Relaxed structures: Cd2TiSnO6

Biaxial strain was applied to Cd2TiSnO6 in the (0001) plane. Positive strain is tensile. The atoms and the rest of the lattice relaxed, so that the only stress is the imposed one.

Cd2TiSnO6 (R3), -1.6% biaxial strain in the (0001) plane, relaxed in r2SCAN (VASP):
{"group": "R3", "cell": {"a": 5.301, "c": 15.218}, "sites": [["Cd", "3a", 0, 0, 0.3631], ["Cd", "3a", 0, 0, 0.6382], ["O", "9b", 0.0272, 0.3037, 0.7583], ["O", "9b", 0.0518, 0.7131, 0.9077], ["Sn", "3a", 0, 0, 0.1528], ["Ti", "3a", 0, 0, 0.8476]]}

Cd2TiSnO6 (R3), -1.6% biaxial strain in the (0001) plane, relaxed in PBEsol (Quantum ESPRESSO):
{"group": "R3", "cell": {"a": 5.285, "c": 15.116}, "sites": [["Cd", "3a", 0, 0, 0.3624], ["Cd", "3a", 0, 0, 0.6365], ["O", "9b", 0.005, 0.6201, 0.4251], ["O", "9b", 0.0575, 0.3653, 0.9088], ["Sn", "3a", 0, 0, 0.8479], ["Ti", "3a", 0, 0, 0.1515]]}

Cd2TiSnO6 (R3), -0.8% biaxial strain in the (0001) plane, relaxed in r2SCAN (VASP):
{"group": "R3", "cell": {"a": 5.344, "c": 15.088}, "sites": [["Cd", "3a", 0, 0, 0.3644], ["Cd", "3a", 0, 0, 0.6372], ["O", "9b", 0.028, 0.3037, 0.7581], ["O", "9b", 0.0524, 0.7137, 0.9078], ["Sn", "3a", 0, 0, 0.1525], ["Ti", "3a", 0, 0, 0.848]]}

Cd2TiSnO6 (R3), -0.8% biaxial strain in the (0001) plane, relaxed in PBEsol (Quantum ESPRESSO):
{"group": "R3", "cell": {"a": 5.328, "c": 14.98}, "sites": [["Cd", "3a", 0, 0, 0.3648], ["Cd", "3a", 0, 0, 0.6366], ["O", "9b", 0.0262, 0.3014, 0.7577], ["O", "9b", 0.0521, 0.7138, 0.9083], ["Sn", "3a", 0, 0, 0.1517], ["Ti", "3a", 0, 0, 0.849]]}

Cd2TiSnO6 (R3), +0.8% biaxial strain in the (0001) plane, relaxed in r2SCAN (VASP):
{"group": "R3", "cell": {"a": 5.431, "c": 14.836}, "sites": [["Cd", "3a", 0, 0, 0.3668], ["Cd", "3a", 0, 0, 0.6353], ["O", "9b", 0.029, 0.3039, 0.7578], ["O", "9b", 0.0531, 0.7146, 0.9079], ["Sn", "3a", 0, 0, 0.1518], ["Ti", "3a", 0, 0, 0.8488]]}

Cd2TiSnO6 (R3), +0.8% biaxial strain in the (0001) plane, relaxed in PBEsol (Quantum ESPRESSO):
{"group": "R3", "cell": {"a": 5.414, "c": 14.719}, "sites": [["Cd", "3a", 0, 0, 0.3653], ["Cd", "3a", 0, 0, 0.6327], ["O", "9b", 0.0047, 0.6186, 0.4249], ["O", "9b", 0.0588, 0.365, 0.9094], ["Sn", "3a", 0, 0, 0.849], ["Ti", "3a", 0, 0, 0.1502]]}

Cd2TiSnO6 (R3), +1.6% biaxial strain in the (0001) plane, relaxed in r2SCAN (VASP):
{"group": "R3", "cell": {"a": 5.474, "c": 14.716}, "sites": [["Cd", "3a", 0, 0, 0.368], ["Cd", "3a", 0, 0, 0.6345], ["O", "9b", 0.0292, 0.3041, 0.7576], ["O", "9b", 0.0533, 0.7149, 0.908], ["Sn", "3a", 0, 0, 0.1515], ["Ti", "3a", 0, 0, 0.8493]]}

Cd2TiSnO6 (R3), +1.6% biaxial strain in the (0001) plane, relaxed in PBEsol (Quantum ESPRESSO):
{"group": "R3", "cell": {"a": 5.457, "c": 14.594}, "sites": [["Cd", "3a", 0, 0, 0.3685], ["Cd", "3a", 0, 0, 0.6339], ["O", "9b", 0.0274, 0.3018, 0.7571], ["O", "9b", 0.0527, 0.715, 0.9084], ["Sn", "3a", 0, 0, 0.1507], ["Ti", "3a", 0, 0, 0.8502]]}

Cd2TiSnO6 (R3), +1.6% biaxial strain in the (0001) plane, other dimensions held, relaxed in r2SCAN (VASP):
{"group": "R3", "cell": {"a": 5.474, "c": 14.97}, "sites": [["Cd", "3a", 0, 0, 0.3674], ["Cd", "3a", 0, 0, 0.6359], ["O", "9b", 0.0289, 0.3916, 0.4248], ["O", "9b", 0.0526, 0.7146, 0.9071], ["Sn", "3a", 0, 0, 0.1521], ["Ti", "3a", 0, 0, 0.8487]]}

Cd2TiSnO6 (R3), +1.6% biaxial strain in the (0001) plane, other dimensions held, relaxed in PBEsol (Quantum ESPRESSO):
{"group": "R3", "cell": {"a": 5.457, "c": 14.851}, "sites": [["Cd", "3a", 0, 0, 0.3678], ["Cd", "3a", 0, 0, 0.6355], ["O", "9b", 0.0276, 0.3022, 0.7577], ["O", "9b", 0.052, 0.7148, 0.9076], ["Sn", "3a", 0, 0, 0.1513], ["Ti", "3a", 0, 0, 0.8497]]}
